Tetragonal Cd4Sn4SeS5Te2 from first principles

This crystal was built from Pb2Sn2Se3Te (P4mm; itself made from Pb4SSe3 by substitution) by replacing Pb by Cd, then replacing 83.3% of the Se by S in an ordered pattern.

We optimised the atoms and lattice with plane-wave r2SCAN in VASP, keeping the symmetry. For comparison we relaxed it with PBEsol (GPAW) and the machine-learned potential SevenNet-l3i5.

Computing times, on virtual CPUs of a shared Intel Xeon server
Method | k-points | One run
r2SCAN (VASP) | 6×6×6 | not given
PBEsol (GPAW) | 6×6×6 | 8.6 min on 8 CPUs
SevenNet-l3i5 | n/a | 1 s on 1 CPU
One run is the wall time to compute the 16-atom cell from scratch, at fixed geometry with those k-points, plus any analysis of its bands, orbitals and charges, which differs between methods.

A machine-learned potential finds that this structure, once disturbed, distorts and gains at least 14 meV per atom. The formation energy's elemental references include the S8 molecule. The density of states is a broadened average over interpolated bands, and can be 20% or more from the value at the Fermi level itself.

The crystal is tetragonal (I4mm). Its primitive cell in fractional coordinates:
a, b, c = 5.807, 5.807, 12.656 Å; α, β, γ = 103.26°, 103.26°, 90°
S 0.1267 0.6267 0.2534
S 0.6267 0.1267 0.2534
S 0.4971 0.4971 0.9941
S 0.3849 0.8849 0.7698
S 0.8849 0.3849 0.7698
Se 0.9985 0.9985 0.9971
Sn 0.123 0.123 0.246
Sn 0.6173 0.6173 0.2345
Sn 0.9926 0.4926 0.9852
Sn 0.4926 0.9926 0.9852
Te 0.2621 0.2621 0.5242
Te 0.7592 0.7592 0.5183
Cd 0.3824 0.3824 0.7648
Cd 0.8786 0.8786 0.7572
Cd 0.2368 0.7368 0.4735
Cd 0.7368 0.2368 0.4735

At 0 K, SevenNet-l3i5 finds it unstable, with imaginary vibration at the zone centre (down to 96i cm⁻¹).

Property | r2SCAN | PBEsol | SevenNet-l3i5
Formation energy (eV/atom) | −0.445 | −0.395 | −0.401
Volume per atom (Å³) | 25.23 | 24.05 | 25.85
Density of states within 0.4 eV of E_F (states/eV per atom) | 0.13 | 0.18 | n/a

It has no band gap in r2SCAN, and the states at the Fermi level are mainly S p, Sn s and Cd s.